Relaxed structures: CuGaO2

In CuGaO2, every Ga atom was replaced by Al, Rh or In. Each began in the structure of CuGaO2, and the atoms and the lattice relaxed within its symmetry.

CuInO2 (R-3m), relaxed in PBEsol (Quantum ESPRESSO):
{"group": "R-3m", "cell": {"a": 3.299, "c": 17.271}, "sites": [["Cu", "3a", 0, 0, 0], ["In", "3b", 0, 0, 0.5], ["O", "6c", 0, 0, 0.1056]]}

CuRhO2 (R-3m), held on the lattice of CuGaO2, relaxed in PBEsol (Quantum ESPRESSO) (doubtful: a control may not isolate what it is meant to, or may not be quite as described):
{"group": "R-3m", "cell": {"a": 2.967, "c": 17.131}, "sites": [["Cu", "3a", 0, 0, 0], ["O", "6c", 0, 0, 0.1055], ["Rh", "3b", 0, 0, 0.5]]}
